Relaxed structures: C4H5N3O5

Biaxial strain was applied to C4H5N3O5 in the (001) plane. Positive strain is tensile. The atoms and the rest of the lattice relaxed, so that the only stress is the imposed one.

C4H5N3O5 (P-1), relaxed in r2SCAN+D3(BJ):
{"group": "P-1", "cell": {"a": 6.184, "b": 6.839, "c": 8.134, "alpha": 100.56, "beta": 90.08, "gamma": 109.46}, "sites": [["C", "2i", 0.2465, 0.2313, 0.5104], ["C", "2i", 0.2478, 0.5924, 0.2053], ["C", "2i", 0.3439, 0.4355, 0.1622], ["C", "2i", 0.4322, 0.3395, 0.6436], ["H", "2i", 0.0236, 0.7362, 0.5898], ["H", "2i", 0.0962, 0.6134, 0.158], ["H", "2i", 0.2519, 0.911, 0.817], ["H", "2i", 0.3031, 0.7099, 0.7279], ["H", "2i", 0.3718, 0.8722, 0.3858], ["N", "2i", 0.2566, 0.2504, 0.0363], ["N", "2i", 0.3932, 0.7332, 0.3282], ["N", "2i", 0.4586, 0.5218, 0.7446], ["O", "2i", 0.0718, 0.2175, 0.9609], ["O", "2i", 0.1058, 0.3359, 0.5041], ["O", "2i", 0.2323, 0.8139, 0.7103], ["O", "2i", 0.236, 0.0663, 0.4169], ["O", "2i", 0.3719, 0.1333, 0.0081]]}

C4H5N3O5 (P-1), relaxed in r2SCAN+D4:
{"group": "P-1", "cell": {"a": 6.189, "b": 6.843, "c": 8.149, "alpha": 100.62, "beta": 90.18, "gamma": 109.37}, "sites": [["C", "2i", 0.2468, 0.2315, 0.5103], ["C", "2i", 0.248, 0.5922, 0.2056], ["C", "2i", 0.3442, 0.4356, 0.1625], ["C", "2i", 0.4325, 0.3398, 0.6434], ["H", "2i", 0.0235, 0.7363, 0.5898], ["H", "2i", 0.0963, 0.613, 0.1582], ["H", "2i", 0.252, 0.9112, 0.8166], ["H", "2i", 0.303, 0.71, 0.7276], ["H", "2i", 0.3717, 0.8718, 0.386], ["N", "2i", 0.2569, 0.2507, 0.0366], ["N", "2i", 0.3931, 0.733, 0.3284], ["N", "2i", 0.4585, 0.5219, 0.7443], ["O", "2i", 0.072, 0.218, 0.9613], ["O", "2i", 0.106, 0.336, 0.5039], ["O", "2i", 0.2322, 0.814, 0.71], ["O", "2i", 0.2364, 0.0665, 0.4169], ["O", "2i", 0.3722, 0.1337, 0.0081]]}

C4H5N3O5 (P-1), relaxed in HSE06+D3(BJ):
{"group": "P-1", "cell": {"a": 6.236, "b": 6.931, "c": 8.425, "alpha": 102.16, "beta": 91.75, "gamma": 107.93}, "sites": [["C", "2i", 0.2502, 0.2317, 0.5089], ["C", "2i", 0.2507, 0.5936, 0.2045], ["C", "2i", 0.3455, 0.4369, 0.1632], ["C", "2i", 0.4351, 0.3416, 0.6417], ["H", "2i", 0.0188, 0.7375, 0.5926], ["H", "2i", 0.1011, 0.6157, 0.1555], ["H", "2i", 0.2543, 0.9119, 0.8161], ["H", "2i", 0.3013, 0.7098, 0.7274], ["H", "2i", 0.3714, 0.87, 0.3853], ["N", "2i", 0.2588, 0.254, 0.0364], ["N", "2i", 0.3934, 0.7321, 0.328], ["N", "2i", 0.4605, 0.5224, 0.7418], ["O", "2i", 0.0776, 0.225, 0.9613], ["O", "2i", 0.1104, 0.3345, 0.4992], ["O", "2i", 0.2287, 0.812, 0.7125], ["O", "2i", 0.2403, 0.0656, 0.4203], ["O", "2i", 0.3711, 0.137, 0.0083]]}

C4H5N3O5 (P-1), -1.2% biaxial strain in the (001) plane, relaxed in r2SCAN+D3(BJ):
{"group": "P-1", "cell": {"a": 6.099, "b": 6.759, "c": 8.266, "alpha": 79.65, "beta": 89.96, "gamma": 70.47}, "sites": [["C", "2i", 0.2456, 0.7667, 0.5107], ["C", "2i", 0.2465, 0.406, 0.2072], ["C", "2i", 0.3445, 0.564, 0.1635], ["C", "2i", 0.431, 0.6602, 0.6434], ["H", "2i", 0.0255, 0.2658, 0.5901], ["H", "2i", 0.0934, 0.3843, 0.1605], ["H", "2i", 0.2484, 0.0868, 0.816], ["H", "2i", 0.3045, 0.2878, 0.7285], ["H", "2i", 0.3707, 0.1256, 0.3864], ["N", "2i", 0.2573, 0.7485, 0.038], ["N", "2i", 0.3925, 0.2658, 0.3291], ["N", "2i", 0.4564, 0.4775, 0.7443], ["O", "2i", 0.0698, 0.7806, 0.9644], ["O", "2i", 0.1035, 0.6609, 0.5038], ["O", "2i", 0.2325, 0.1827, 0.7106], ["O", "2i", 0.2365, 0.9319, 0.4173], ["O", "2i", 0.3749, 0.866, 0.0079]]}

C4H5N3O5 (P-1), -1.2% biaxial strain in the (001) plane, relaxed in rVV10:
{"group": "P-1", "cell": {"a": 6.161, "b": 6.784, "c": 8.253, "alpha": 100.01, "beta": 90.18, "gamma": 109.37}, "sites": [["C", "2i", 0.2462, 0.2332, 0.5115], ["C", "2i", 0.247, 0.5952, 0.205], ["C", "2i", 0.3438, 0.4363, 0.1618], ["C", "2i", 0.4311, 0.3391, 0.6446], ["H", "2i", 0.0259, 0.7337, 0.5904], ["H", "2i", 0.0947, 0.6176, 0.1573], ["H", "2i", 0.25, 0.9134, 0.8185], ["H", "2i", 0.3059, 0.7104, 0.7306], ["H", "2i", 0.3713, 0.8769, 0.3843], ["N", "2i", 0.2555, 0.2511, 0.0366], ["N", "2i", 0.3929, 0.7358, 0.3272], ["N", "2i", 0.4573, 0.5226, 0.7455], ["O", "2i", 0.0666, 0.2186, 0.9619], ["O", "2i", 0.103, 0.3396, 0.5048], ["O", "2i", 0.2334, 0.8164, 0.7121], ["O", "2i", 0.2367, 0.0679, 0.4165], ["O", "2i", 0.3728, 0.1311, 0.0066]]}

C4H5N3O5 (P-1), -1.2% biaxial strain in the (001) plane, relaxed in r2SCAN+D4:
{"group": "P-1", "cell": {"a": 6.107, "b": 6.764, "c": 8.278, "alpha": 100.42, "beta": 90.09, "gamma": 109.42}, "sites": [["C", "2i", 0.246, 0.2334, 0.5108], ["C", "2i", 0.2466, 0.5938, 0.2076], ["C", "2i", 0.3447, 0.4361, 0.1638], ["C", "2i", 0.4313, 0.3401, 0.6433], ["H", "2i", 0.0253, 0.7343, 0.5901], ["H", "2i", 0.0934, 0.6154, 0.1609], ["H", "2i", 0.2485, 0.9133, 0.8157], ["H", "2i", 0.3043, 0.7122, 0.7284], ["H", "2i", 0.3705, 0.8739, 0.3868], ["N", "2i", 0.2574, 0.2519, 0.0381], ["N", "2i", 0.3923, 0.7339, 0.3294], ["N", "2i", 0.4564, 0.5225, 0.7443], ["O", "2i", 0.0697, 0.2198, 0.965], ["O", "2i", 0.1038, 0.339, 0.5037], ["O", "2i", 0.2323, 0.8172, 0.7105], ["O", "2i", 0.2368, 0.0681, 0.4176], ["O", "2i", 0.3751, 0.1348, 0.0075]]}

C4H5N3O5 (P-1), -1.2% biaxial strain in the (001) plane, relaxed in HSE06+D3(BJ):
{"group": "P-1", "cell": {"a": 6.148, "b": 6.853, "c": 8.576, "alpha": 101.96, "beta": 91.67, "gamma": 108.03}, "sites": [["C", "2i", 0.2495, 0.2337, 0.5093], ["C", "2i", 0.2505, 0.5959, 0.2057], ["C", "2i", 0.3465, 0.4377, 0.1644], ["C", "2i", 0.4338, 0.3421, 0.6417], ["H", "2i", 0.02, 0.7355, 0.5935], ["H", "2i", 0.1, 0.6195, 0.1568], ["H", "2i", 0.2501, 0.9138, 0.8162], ["H", "2i", 0.3025, 0.7125, 0.7286], ["H", "2i", 0.3713, 0.8727, 0.3852], ["N", "2i", 0.2598, 0.2552, 0.0383], ["N", "2i", 0.3936, 0.7336, 0.3282], ["N", "2i", 0.4585, 0.5234, 0.7413], ["O", "2i", 0.0763, 0.2272, 0.9647], ["O", "2i", 0.1084, 0.3377, 0.4985], ["O", "2i", 0.2282, 0.8155, 0.7138], ["O", "2i", 0.241, 0.0673, 0.4212], ["O", "2i", 0.3738, 0.1375, 0.0091]]}

C4H5N3O5 (P-1), -2.4% biaxial strain in the (001) plane, relaxed in r2SCAN+D3(BJ):
{"group": "P-1", "cell": {"a": 6.025, "b": 6.677, "c": 8.404, "alpha": 100.06, "beta": 90.0, "gamma": 109.53}, "sites": [["C", "2i", 0.2446, 0.5953, 0.2095], ["C", "2i", 0.2451, 0.2353, 0.5115], ["C", "2i", 0.3448, 0.4367, 0.1648], ["C", "2i", 0.43, 0.3402, 0.6436], ["H", "2i", 0.0269, 0.7323, 0.5901], ["H", "2i", 0.0897, 0.6178, 0.1637], ["H", "2i", 0.2435, 0.9148, 0.8149], ["H", "2i", 0.305, 0.7142, 0.7296], ["H", "2i", 0.369, 0.8761, 0.3874], ["N", "2i", 0.2577, 0.2531, 0.0396], ["N", "2i", 0.3912, 0.7348, 0.3302], ["N", "2i", 0.4541, 0.5228, 0.7445], ["O", "2i", 0.0671, 0.2216, 0.9685], ["O", "2i", 0.1011, 0.3418, 0.504], ["O", "2i", 0.2317, 0.8203, 0.711], ["O", "2i", 0.2378, 0.0702, 0.4183], ["O", "2i", 0.3777, 0.136, 0.0072]]}

C4H5N3O5 (P-1), -2.4% biaxial strain in the (001) plane, relaxed in rVV10:
{"group": "P-1", "cell": {"a": 6.086, "b": 6.702, "c": 8.394, "alpha": 99.7, "beta": 90.19, "gamma": 109.37}, "sites": [["C", "2i", 0.2457, 0.2354, 0.5121], ["C", "2i", 0.2459, 0.5969, 0.207], ["C", "2i", 0.3447, 0.4371, 0.1632], ["C", "2i", 0.4298, 0.3395, 0.6447], ["H", "2i", 0.027, 0.7321, 0.5908], ["H", "2i", 0.0921, 0.6201, 0.1601], ["H", "2i", 0.2449, 0.9154, 0.8183], ["H", "2i", 0.3061, 0.7131, 0.732], ["H", "2i", 0.3704, 0.8788, 0.3849], ["N", "2i", 0.2562, 0.2525, 0.0385], ["N", "2i", 0.3923, 0.7367, 0.328], ["N", "2i", 0.4548, 0.5231, 0.7455], ["O", "2i", 0.0647, 0.2211, 0.966], ["O", "2i", 0.1004, 0.3422, 0.5047], ["O", "2i", 0.2319, 0.8199, 0.7133], ["O", "2i", 0.2385, 0.0704, 0.4174], ["O", "2i", 0.3752, 0.132, 0.0068]]}

C4H5N3O5 (P-1), -2.4% biaxial strain in the (001) plane, relaxed in r2SCAN+D4:
{"group": "P-1", "cell": {"a": 6.033, "b": 6.682, "c": 8.414, "alpha": 100.12, "beta": 90.15, "gamma": 109.42}, "sites": [["C", "2i", 0.2446, 0.5951, 0.2098], ["C", "2i", 0.2454, 0.2353, 0.5115], ["C", "2i", 0.3449, 0.4368, 0.1651], ["C", "2i", 0.4303, 0.3404, 0.6435], ["H", "2i", 0.0268, 0.7325, 0.5901], ["H", "2i", 0.0896, 0.6173, 0.1641], ["H", "2i", 0.2438, 0.9151, 0.8146], ["H", "2i", 0.3049, 0.7143, 0.7295], ["H", "2i", 0.3687, 0.8756, 0.3878], ["N", "2i", 0.2577, 0.2535, 0.0396], ["N", "2i", 0.391, 0.7345, 0.3305], ["N", "2i", 0.4542, 0.5228, 0.7444], ["O", "2i", 0.0669, 0.2219, 0.969], ["O", "2i", 0.1013, 0.3417, 0.5039], ["O", "2i", 0.2315, 0.8202, 0.711], ["O", "2i", 0.238, 0.0701, 0.4186], ["O", "2i", 0.3779, 0.1368, 0.0068]]}

C4H5N3O5 (P-1), -2.4% biaxial strain in the (001) plane, relaxed in HSE06+D3(BJ):
{"group": "P-1", "cell": {"a": 6.074, "b": 6.769, "c": 8.708, "alpha": 101.61, "beta": 91.69, "gamma": 108.03}, "sites": [["C", "2i", 0.249, 0.2358, 0.5101], ["C", "2i", 0.2492, 0.5975, 0.2074], ["C", "2i", 0.3468, 0.4381, 0.1658], ["C", "2i", 0.4329, 0.3428, 0.6418], ["H", "2i", 0.0212, 0.7339, 0.5933], ["H", "2i", 0.0974, 0.6222, 0.159], ["H", "2i", 0.2449, 0.9153, 0.8159], ["H", "2i", 0.3033, 0.7152, 0.7296], ["H", "2i", 0.3702, 0.8748, 0.3854], ["N", "2i", 0.2601, 0.2561, 0.0406], ["N", "2i", 0.3927, 0.7344, 0.3288], ["N", "2i", 0.4567, 0.5243, 0.7409], ["O", "2i", 0.0746, 0.2293, 0.9685], ["O", "2i", 0.1058, 0.3404, 0.4989], ["O", "2i", 0.2273, 0.8191, 0.7145], ["O", "2i", 0.2424, 0.0695, 0.4221], ["O", "2i", 0.3757, 0.1376, 0.0106]]}

C4H5N3O5 (P-1), -3.6% biaxial strain in the (001) plane, relaxed in r2SCAN+D3(BJ):
{"group": "P-1", "cell": {"a": 5.95, "b": 6.594, "c": 8.58, "alpha": 99.83, "beta": 90.31, "gamma": 109.54}, "sites": [["C", "2i", 0.2399, 0.5945, 0.2122], ["C", "2i", 0.245, 0.2372, 0.513], ["C", "2i", 0.3436, 0.4366, 0.1658], ["C", "2i", 0.4299, 0.3412, 0.6442], ["H", "2i", 0.0283, 0.7311, 0.5895], ["H", "2i", 0.0822, 0.6168, 0.1681], ["H", "2i", 0.24, 0.9183, 0.8127], ["H", "2i", 0.3055, 0.7168, 0.7309], ["H", "2i", 0.3648, 0.8754, 0.3894], ["N", "2i", 0.2572, 0.2552, 0.0399], ["N", "2i", 0.3877, 0.7335, 0.3317], ["N", "2i", 0.4522, 0.5231, 0.7456], ["O", "2i", 0.0619, 0.2228, 0.9725], ["O", "2i", 0.0987, 0.3441, 0.5047], ["O", "2i", 0.2312, 0.8238, 0.7112], ["O", "2i", 0.2394, 0.072, 0.4207], ["O", "2i", 0.3821, 0.1412, 0.0032]]}

C4H5N3O5 (P-1), -3.6% biaxial strain in the (001) plane, relaxed in rVV10:
{"group": "P-1", "cell": {"a": 6.011, "b": 6.619, "c": 8.586, "alpha": 99.5, "beta": 90.59, "gamma": 109.39}, "sites": [["C", "2i", 0.2399, 0.5949, 0.2103], ["C", "2i", 0.246, 0.2376, 0.5137], ["C", "2i", 0.3427, 0.4364, 0.1641], ["C", "2i", 0.4304, 0.3412, 0.6453], ["H", "2i", 0.0286, 0.7311, 0.5898], ["H", "2i", 0.0828, 0.6176, 0.1653], ["H", "2i", 0.2428, 0.9201, 0.815], ["H", "2i", 0.3069, 0.716, 0.733], ["H", "2i", 0.365, 0.8769, 0.3876], ["N", "2i", 0.2555, 0.2548, 0.0381], ["N", "2i", 0.3874, 0.7342, 0.33], ["N", "2i", 0.4532, 0.5236, 0.7469], ["O", "2i", 0.0584, 0.2215, 0.9702], ["O", "2i", 0.0982, 0.3446, 0.5054], ["O", "2i", 0.2322, 0.8239, 0.7127], ["O", "2i", 0.2403, 0.0725, 0.42], ["O", "2i", 0.3807, 0.139, 0.0006]]}

C4H5N3O5 (P-1), -3.6% biaxial strain in the (001) plane, relaxed in r2SCAN+D4:
{"group": "P-1", "cell": {"a": 5.958, "b": 6.599, "c": 8.589, "alpha": 99.89, "beta": 90.43, "gamma": 109.44}, "sites": [["C", "2i", 0.2401, 0.5944, 0.2124], ["C", "2i", 0.2452, 0.2373, 0.5131], ["C", "2i", 0.3437, 0.4367, 0.166], ["C", "2i", 0.4302, 0.3415, 0.6441], ["H", "2i", 0.0282, 0.7312, 0.5895], ["H", "2i", 0.0823, 0.6166, 0.1682], ["H", "2i", 0.24, 0.9183, 0.8125], ["H", "2i", 0.3054, 0.7168, 0.7309], ["H", "2i", 0.3648, 0.8751, 0.3896], ["N", "2i", 0.2573, 0.2556, 0.04], ["N", "2i", 0.3876, 0.7333, 0.3319], ["N", "2i", 0.4524, 0.5231, 0.7455], ["O", "2i", 0.062, 0.2231, 0.9728], ["O", "2i", 0.0989, 0.3441, 0.5046], ["O", "2i", 0.231, 0.8236, 0.7111], ["O", "2i", 0.2396, 0.072, 0.4209], ["O", "2i", 0.3821, 0.1417, 0.0032]]}

C4H5N3O5 (P-1), -3.6% biaxial strain in the (001) plane, relaxed in HSE06+D3(BJ):
{"group": "P-1", "cell": {"a": 5.999, "b": 6.685, "c": 8.903, "alpha": 101.44, "beta": 92.07, "gamma": 108.03}, "sites": [["C", "2i", 0.244, 0.5964, 0.2099], ["C", "2i", 0.2486, 0.2379, 0.5121], ["C", "2i", 0.3452, 0.4376, 0.1666], ["C", "2i", 0.4331, 0.3442, 0.6428], ["H", "2i", 0.023, 0.7329, 0.5921], ["H", "2i", 0.0895, 0.6212, 0.1632], ["H", "2i", 0.242, 0.9196, 0.8132], ["H", "2i", 0.304, 0.7182, 0.7309], ["H", "2i", 0.3658, 0.8737, 0.3873], ["N", "2i", 0.2595, 0.2579, 0.0406], ["N", "2i", 0.3888, 0.7328, 0.3301], ["N", "2i", 0.4552, 0.5251, 0.7423], ["O", "2i", 0.0686, 0.2291, 0.9725], ["O", "2i", 0.1032, 0.3428, 0.5001], ["O", "2i", 0.2274, 0.8231, 0.7143], ["O", "2i", 0.2434, 0.071, 0.4252], ["O", "2i", 0.381, 0.1435, 0.0059]]}

C4H5N3O5 (P-1), -3.6% biaxial strain in the (001) plane, other dimensions held, relaxed in r2SCAN+D3(BJ):
{"group": "P-1", "cell": {"a": 5.951, "b": 6.595, "c": 8.142, "alpha": 79.71, "beta": 90.0, "gamma": 70.48}, "sites": [["C", "2i", 0.2344, 0.4094, 0.2091], ["C", "2i", 0.2408, 0.7663, 0.5099], ["C", "2i", 0.3386, 0.5672, 0.1606], ["C", "2i", 0.4308, 0.6623, 0.6443], ["H", "2i", 0.0373, 0.2689, 0.5903], ["H", "2i", 0.0743, 0.3899, 0.1649], ["H", "2i", 0.2535, 0.081, 0.8127], ["H", "2i", 0.3112, 0.2896, 0.7285], ["H", "2i", 0.3605, 0.122, 0.3899], ["N", "2i", 0.2521, 0.7535, 0.0324], ["N", "2i", 0.3848, 0.2655, 0.3318], ["N", "2i", 0.4544, 0.4777, 0.7491], ["O", "2i", 0.0568, 0.7913, 0.9605], ["O", "2i", 0.0975, 0.6561, 0.5065], ["O", "2i", 0.2294, 0.9329, 0.4106], ["O", "2i", 0.241, 0.1802, 0.7064], ["O", "2i", 0.3787, 0.8676, 0.9979]]}

C4H5N3O5 (P-1), -3.6% biaxial strain in the (001) plane, other dimensions held, relaxed in rVV10:
{"group": "P-1", "cell": {"a": 6.012, "b": 6.62, "c": 8.118, "alpha": 99.96, "beta": 90.25, "gamma": 109.36}, "sites": [["C", "2i", 0.2345, 0.5915, 0.2075], ["C", "2i", 0.2408, 0.2336, 0.5104], ["C", "2i", 0.3378, 0.433, 0.1592], ["C", "2i", 0.4307, 0.3367, 0.6453], ["H", "2i", 0.0387, 0.7308, 0.5901], ["H", "2i", 0.0751, 0.6114, 0.1624], ["H", "2i", 0.2559, 0.9195, 0.8146], ["H", "2i", 0.3131, 0.7091, 0.7299], ["H", "2i", 0.3613, 0.8804, 0.3882], ["N", "2i", 0.2504, 0.2459, 0.0313], ["N", "2i", 0.3852, 0.736, 0.3304], ["N", "2i", 0.4552, 0.5221, 0.7502], ["O", "2i", 0.0538, 0.2072, 0.9581], ["O", "2i", 0.0963, 0.3442, 0.5079], ["O", "2i", 0.2289, 0.0673, 0.409], ["O", "2i", 0.2433, 0.8198, 0.7069], ["O", "2i", 0.3771, 0.1295, 0.9972]]}

C4H5N3O5 (P-1), -3.6% biaxial strain in the (001) plane, other dimensions held, relaxed in r2SCAN+D4:
{"group": "P-1", "cell": {"a": 5.959, "b": 6.601, "c": 8.15, "alpha": 100.34, "beta": 90.11, "gamma": 109.41}, "sites": [["C", "2i", 0.2345, 0.5904, 0.2093], ["C", "2i", 0.2411, 0.2338, 0.51], ["C", "2i", 0.3387, 0.4328, 0.1608], ["C", "2i", 0.4311, 0.338, 0.6444], ["H", "2i", 0.0371, 0.7312, 0.5901], ["H", "2i", 0.0744, 0.6098, 0.1651], ["H", "2i", 0.2535, 0.9189, 0.8125], ["H", "2i", 0.311, 0.7103, 0.7284], ["H", "2i", 0.3605, 0.8776, 0.3902], ["N", "2i", 0.2521, 0.2468, 0.0325], ["N", "2i", 0.3847, 0.7342, 0.332], ["N", "2i", 0.4545, 0.5223, 0.7491], ["O", "2i", 0.0567, 0.209, 0.961], ["O", "2i", 0.0976, 0.3437, 0.5066], ["O", "2i", 0.2298, 0.0671, 0.411], ["O", "2i", 0.2408, 0.8196, 0.7063], ["O", "2i", 0.3787, 0.1331, 0.9976]]}

C4H5N3O5 (P-1), -3.6% biaxial strain in the (001) plane, other dimensions held, relaxed in HSE06+D3(BJ):
{"group": "P-1", "cell": {"a": 5.999, "b": 6.687, "c": 8.434, "alpha": 101.92, "beta": 91.61, "gamma": 108.02}, "sites": [["C", "2i", 0.2362, 0.5908, 0.2083], ["C", "2i", 0.244, 0.2345, 0.5098], ["C", "2i", 0.3388, 0.4329, 0.1613], ["C", "2i", 0.4342, 0.3414, 0.6432], ["H", "2i", 0.0333, 0.7327, 0.5911], ["H", "2i", 0.0785, 0.6123, 0.1625], ["H", "2i", 0.2562, 0.9213, 0.8107], ["H", "2i", 0.3102, 0.7121, 0.7276], ["H", "2i", 0.3601, 0.8745, 0.3897], ["N", "2i", 0.2527, 0.2488, 0.0321], ["N", "2i", 0.3844, 0.7322, 0.3314], ["N", "2i", 0.4575, 0.5245, 0.7469], ["O", "2i", 0.0596, 0.2133, 0.9622], ["O", "2i", 0.101, 0.3425, 0.5031], ["O", "2i", 0.2329, 0.066, 0.4162], ["O", "2i", 0.2392, 0.8196, 0.7074], ["O", "2i", 0.3776, 0.1367, 0.9963]]}
